Computed properties of Cd3PbTe4 (Pm-3m)

Cd3PbTe4 was built from PbS (Fm-3m) by replacing S by Te, then replacing 75% of the Pb by Cd in an ordered pattern.

How was it computed?
VASP relaxed the cell in PBEsol, with PBE PAW potentials (Cd, Te, Pb_d), a 450 eV cutoff, Gaussian smearing of 0.1 eV. A copy was also relaxed with the machine-learned potential PET-OMat-S and r2SCAN (our DFT code).

Computing times, on virtual CPUs of a shared Intel Xeon (Granite Rapids) server
Method | k-points | One run
PBEsol (VASP) | 6×6×6 | not given
r2SCAN (our DFT code) | 6×6×6 | 41 s on 1 CPU
HSE06 (our DFT code) | 3×3×3 | 82 s on 2 CPUs
PET-OMat-S | n/a | under 1 s on 1 CPU
One run is the wall time to compute the 8-atom cell from scratch, at fixed geometry with those k-points, plus any analysis of its bands, orbitals and charges, which differs between methods.

A machine-learned potential finds that this structure, once disturbed, distorts and gains at least 100 meV per atom.

What does the calculation predict?
Property | PBEsol | PET-OMat-S | r2SCAN
Formation energy (eV/atom) | −0.260 | −0.287 | −0.398
Volume per atom (Å³) | 28.57 | 30.65 | 29.75
Bulk modulus (GPa) | 53 | 42 | 50
Shear modulus (GPa) | 24 | 19 | 24
Debye temperature from elasticity (K) | 192 | 175 | 195

It has no band gap in PBEsol, and the states at the Fermi level are mainly Te p.

What is known of its stability?
At 0 K, PBEsol in our DFT code finds no imaginary vibration at the zone centre, though PET-OMat-S finds it unstable, with imaginary vibration in a supercell of 64 atoms (down to 50i cm⁻¹).

Where are the atoms?
{"space_group": "Pm-3m (No. 221)", "abc_angstrom": [6.114, 6.114, 6.114], "angles": [90, 90, 90], "sites": [["Te", "3c", 0, 0.5, 0.5], ["Te", "1a", 0, 0, 0], ["Cd", "3d", 0, 0, 0.5], ["Pb", "1b", 0.5, 0.5, 0.5]]}